Relaxed structures: MgTe

Biaxial strain was applied to MgTe in the (0001) plane. Positive strain is tensile. The atoms and the rest of the lattice relaxed, so that the only stress is the imposed one.

MgTe (R3m), relaxed in r2SCAN (our DFT code):
{"group": "R3m", "cell": {"a": 4.576, "c": 33.56}, "sites": [["Mg", "3a", 0, 0, 0.5556], ["Mg", "3a", 0, 0, 0.7779], ["Mg", "3a", 0, 0, 0], ["Te", "3a", 0, 0, 0.472], ["Te", "3a", 0, 0, 0.6944], ["Te", "3a", 0, 0, 0.9165]]}

MgTe (R3m), relaxed in PBEsol+D3(BJ) (VASP):
{"group": "R3m", "cell": {"a": 4.503, "c": 32.99}, "sites": [["Mg", "3a", 0, 0, 0], ["Mg", "3a", 0, 0, 0.5556], ["Mg", "3a", 0, 0, 0.778], ["Te", "3a", 0, 0, 0.472], ["Te", "3a", 0, 0, 0.6944], ["Te", "3a", 0, 0, 0.9164]]}

MgTe (R3m), relaxed in mBEEF (VASP):
{"group": "R3m", "cell": {"a": 4.571, "c": 33.57}, "sites": [["Mg", "3a", 0, 0, 0], ["Mg", "3a", 0, 0, 0.2221], ["Mg", "3a", 0, 0, 0.4445], ["Te", "3a", 0, 0, 0.0835], ["Te", "3a", 0, 0, 0.3055], ["Te", "3a", 0, 0, 0.5279]]}

MgTe (R3m), -1% biaxial strain in the (0001) plane, relaxed in r2SCAN (our DFT code):
{"group": "R3m", "cell": {"a": 4.53, "c": 33.831}, "sites": [["Mg", "3a", 0, 0, 0.5552], ["Mg", "3a", 0, 0, 0.7775], ["Mg", "3a", 0, 0, 0.9996], ["Te", "3a", 0, 0, 0.4724], ["Te", "3a", 0, 0, 0.6948], ["Te", "3a", 0, 0, 0.9169]]}

MgTe (R3m), -1% biaxial strain in the (0001) plane, relaxed in PBEsol (our DFT code):
{"group": "R3m", "cell": {"a": 4.513, "c": 33.679}, "sites": [["Mg", "3a", 0, 0, 0.0004], ["Mg", "3a", 0, 0, 0.2225], ["Mg", "3a", 0, 0, 0.4448], ["Te", "3a", 0, 0, 0.0832], ["Te", "3a", 0, 0, 0.3052], ["Te", "3a", 0, 0, 0.5276]]}

MgTe (R3m), -1% biaxial strain in the (0001) plane, relaxed in PBEsol+D3(BJ) (VASP):
{"group": "R3m", "cell": {"a": 4.458, "c": 33.309}, "sites": [["Mg", "3a", 0, 0, 0.5551], ["Mg", "3a", 0, 0, 0.7775], ["Mg", "3a", 0, 0, 0.9996], ["Te", "3a", 0, 0, 0.4725], ["Te", "3a", 0, 0, 0.6948], ["Te", "3a", 0, 0, 0.9169]]}

MgTe (R3m), -1% biaxial strain in the (0001) plane, relaxed in mBEEF (VASP):
{"group": "R3m", "cell": {"a": 4.526, "c": 33.814}, "sites": [["Mg", "3a", 0, 0, 0.0004], ["Mg", "3a", 0, 0, 0.2225], ["Mg", "3a", 0, 0, 0.4448], ["Te", "3a", 0, 0, 0.0831], ["Te", "3a", 0, 0, 0.3052], ["Te", "3a", 0, 0, 0.5276]]}

MgTe (R3m), -0.5% biaxial strain in the (0001) plane, relaxed in r2SCAN (our DFT code):
{"group": "R3m", "cell": {"a": 4.553, "c": 33.696}, "sites": [["Mg", "3a", 0, 0, 0.5554], ["Mg", "3a", 0, 0, 0.7777], ["Mg", "3a", 0, 0, 0.9998], ["Te", "3a", 0, 0, 0.4722], ["Te", "3a", 0, 0, 0.6946], ["Te", "3a", 0, 0, 0.9167]]}

MgTe (R3m), -0.5% biaxial strain in the (0001) plane, relaxed in PBEsol (our DFT code):
{"group": "R3m", "cell": {"a": 4.536, "c": 33.529}, "sites": [["Mg", "3a", 0, 0, 0.5554], ["Mg", "3a", 0, 0, 0.7778], ["Mg", "3a", 0, 0, 0.9998], ["Te", "3a", 0, 0, 0.4722], ["Te", "3a", 0, 0, 0.6946], ["Te", "3a", 0, 0, 0.9166]]}

MgTe (R3m), -0.5% biaxial strain in the (0001) plane, relaxed in PBEsol+D3(BJ) (VASP):
{"group": "R3m", "cell": {"a": 4.48, "c": 33.147}, "sites": [["Mg", "3a", 0, 0, 0.0002], ["Mg", "3a", 0, 0, 0.2223], ["Mg", "3a", 0, 0, 0.4446], ["Te", "3a", 0, 0, 0.0833], ["Te", "3a", 0, 0, 0.3054], ["Te", "3a", 0, 0, 0.5278]]}

MgTe (R3m), -0.5% biaxial strain in the (0001) plane, relaxed in mBEEF (VASP):
{"group": "R3m", "cell": {"a": 4.549, "c": 33.691}, "sites": [["Mg", "3a", 0, 0, 0.5554], ["Mg", "3a", 0, 0, 0.7777], ["Mg", "3a", 0, 0, 0.9998], ["Te", "3a", 0, 0, 0.4722], ["Te", "3a", 0, 0, 0.6946], ["Te", "3a", 0, 0, 0.9167]]}

MgTe (R3m), +0.5% biaxial strain in the (0001) plane, relaxed in r2SCAN (our DFT code):
{"group": "R3m", "cell": {"a": 4.598, "c": 33.426}, "sites": [["Mg", "3a", 0, 0, 0.2219], ["Mg", "3a", 0, 0, 0.4443], ["Mg", "3a", 0, 0, 0.9998], ["Te", "3a", 0, 0, 0.0837], ["Te", "3a", 0, 0, 0.3058], ["Te", "3a", 0, 0, 0.5282]]}

MgTe (R3m), +0.5% biaxial strain in the (0001) plane, relaxed in PBEsol (our DFT code):
{"group": "R3m", "cell": {"a": 4.582, "c": 33.226}, "sites": [["Mg", "3a", 0, 0, 0.2218], ["Mg", "3a", 0, 0, 0.4442], ["Mg", "3a", 0, 0, 0.9998], ["Te", "3a", 0, 0, 0.0838], ["Te", "3a", 0, 0, 0.3058], ["Te", "3a", 0, 0, 0.5282]]}

MgTe (R3m), +0.5% biaxial strain in the (0001) plane, relaxed in PBEsol+D3(BJ) (VASP):
{"group": "R3m", "cell": {"a": 4.526, "c": 32.819}, "sites": [["Mg", "3a", 0, 0, 0.2217], ["Mg", "3a", 0, 0, 0.4442], ["Mg", "3a", 0, 0, 0.9998], ["Te", "3a", 0, 0, 0.0838], ["Te", "3a", 0, 0, 0.3058], ["Te", "3a", 0, 0, 0.5283]]}

MgTe (R3m), +0.5% biaxial strain in the (0001) plane, relaxed in mBEEF (VASP):
{"group": "R3m", "cell": {"a": 4.594, "c": 33.448}, "sites": [["Mg", "3a", 0, 0, 0.0001], ["Mg", "3a", 0, 0, 0.5557], ["Mg", "3a", 0, 0, 0.7781], ["Te", "3a", 0, 0, 0.4719], ["Te", "3a", 0, 0, 0.6943], ["Te", "3a", 0, 0, 0.9163]]}

MgTe (R3m), +1% biaxial strain in the (0001) plane, relaxed in r2SCAN (our DFT code):
{"group": "R3m", "cell": {"a": 4.621, "c": 33.292}, "sites": [["Mg", "3a", 0, 0, 0.0003], ["Mg", "3a", 0, 0, 0.5559], ["Mg", "3a", 0, 0, 0.7784], ["Te", "3a", 0, 0, 0.4716], ["Te", "3a", 0, 0, 0.6941], ["Te", "3a", 0, 0, 0.9161]]}

MgTe (R3m), +1% biaxial strain in the (0001) plane, relaxed in PBEsol (our DFT code):
{"group": "R3m", "cell": {"a": 4.605, "c": 33.073}, "sites": [["Mg", "3a", 0, 0, 0.0004], ["Mg", "3a", 0, 0, 0.556], ["Mg", "3a", 0, 0, 0.7785], ["Te", "3a", 0, 0, 0.4716], ["Te", "3a", 0, 0, 0.694], ["Te", "3a", 0, 0, 0.9159]]}

MgTe (R3m), +1% biaxial strain in the (0001) plane, relaxed in PBEsol+D3(BJ) (VASP):
{"group": "R3m", "cell": {"a": 4.548, "c": 32.653}, "sites": [["Mg", "3a", 0, 0, 0.0005], ["Mg", "3a", 0, 0, 0.5561], ["Mg", "3a", 0, 0, 0.7785], ["Te", "3a", 0, 0, 0.4715], ["Te", "3a", 0, 0, 0.6939], ["Te", "3a", 0, 0, 0.9159]]}

MgTe (R3m), +1% biaxial strain in the (0001) plane, relaxed in mBEEF (VASP):
{"group": "R3m", "cell": {"a": 4.617, "c": 33.328}, "sites": [["Mg", "3a", 0, 0, 0.2217], ["Mg", "3a", 0, 0, 0.4441], ["Mg", "3a", 0, 0, 0.9997], ["Te", "3a", 0, 0, 0.0838], ["Te", "3a", 0, 0, 0.3059], ["Te", "3a", 0, 0, 0.5283]]}

MgTe (R3m), +1% biaxial strain in the (0001) plane, other dimensions held, relaxed in r2SCAN (our DFT code):
{"group": "R3m", "cell": {"a": 4.621, "c": 33.561}, "sites": [["Mg", "3a", 0, 0, 0.0002], ["Mg", "3a", 0, 0, 0.5558], ["Mg", "3a", 0, 0, 0.7782], ["Te", "3a", 0, 0, 0.4718], ["Te", "3a", 0, 0, 0.6942], ["Te", "3a", 0, 0, 0.9163]]}

MgTe (R3m), +1% biaxial strain in the (0001) plane, other dimensions held, relaxed in PBEsol (our DFT code):
{"group": "R3m", "cell": {"a": 4.605, "c": 33.377}, "sites": [["Mg", "3a", 0, 0, 0.0002], ["Mg", "3a", 0, 0, 0.5558], ["Mg", "3a", 0, 0, 0.7782], ["Te", "3a", 0, 0, 0.4718], ["Te", "3a", 0, 0, 0.6942], ["Te", "3a", 0, 0, 0.9162]]}

MgTe (R3m), +1% biaxial strain in the (0001) plane, other dimensions held, relaxed in PBEsol+D3(BJ) (VASP):
{"group": "R3m", "cell": {"a": 4.548, "c": 32.988}, "sites": [["Mg", "3a", 0, 0, 0.0002], ["Mg", "3a", 0, 0, 0.5558], ["Mg", "3a", 0, 0, 0.7782], ["Te", "3a", 0, 0, 0.4718], ["Te", "3a", 0, 0, 0.6942], ["Te", "3a", 0, 0, 0.9162]]}

MgTe (R3m), +1% biaxial strain in the (0001) plane, other dimensions held, relaxed in mBEEF (VASP):
{"group": "R3m", "cell": {"a": 4.617, "c": 33.568}, "sites": [["Mg", "3a", 0, 0, 0.2219], ["Mg", "3a", 0, 0, 0.4443], ["Mg", "3a", 0, 0, 0.9999], ["Te", "3a", 0, 0, 0.0837], ["Te", "3a", 0, 0, 0.3057], ["Te", "3a", 0, 0, 0.5281]]}
